Computed properties of Be2PI (P3m1)

This crystal was built from Be2AsI (P3m1; itself made from CdTe by substitution) by replacing As by P.

How was it computed?
The geometry is from PBE+D3(BJ) (VASP, 450 eV cutoff) under symmetry constraints. Single-point runs followed with the hybrid HSE06 (VASP). Values from the machine-learned potential PET-OMat-S+D3(BJ) follow a separate relaxation.

Computing times, on virtual CPUs of a shared server
Method | k-points | One run
PBE+D3(BJ) (VASP) | 8×8×4 | 17 s on 1 CPU
HSE06 (VASP) | 5×5×2 | 88 s on 1 CPU
PET-OMat-S+D3(BJ) | n/a | under 1 s on 1 CPU
One run is the wall time to compute the 4-atom cell from scratch, at fixed geometry with those k-points, plus any analysis of its bands, orbitals and charges, which differs between methods.

The HSE06 k-mesh misses a band edge, which was reached by a step of 0.15 eV along the PBE+D3(BJ) bands. Spin-orbit coupling is left out of the properties listed below, though the crystal holds I. The formation energy's elemental references include the I2 molecule and orthorhombic P.

What does the calculation predict?
Band gap (eV): PBE+D3(BJ) gives 1.53, HSE06 gives 2.32
Formation energy (eV/atom): PBE+D3(BJ) gives −0.241, PET-OMat-S+D3(BJ) gives −0.250
Volume per atom (Å³): PBE+D3(BJ) gives 19.65, PET-OMat-S+D3(BJ) gives 19.59
Mean static permittivity: PBE+D3(BJ) gives 8.9
Bulk modulus (GPa): PBE+D3(BJ) gives 41, PET-OMat-S+D3(BJ) gives 42

In PBE+D3(BJ) the gap is indirect; the valence edge is mainly P p.

What is known of its stability?
At 0 K, PBE+D3(BJ) finds no imaginary vibration at the zone centre.

Where are the atoms?
Trigonal, P3m1 (No. 156), with a = 3.696 Å, c = 6.646 Å
Be 1b (1/3, 2/3, 0.894), 1c (2/3, 1/3, 0.581)
P 1c (2/3, 1/3, 0.888)
I 1b (1/3, 2/3, 0.386)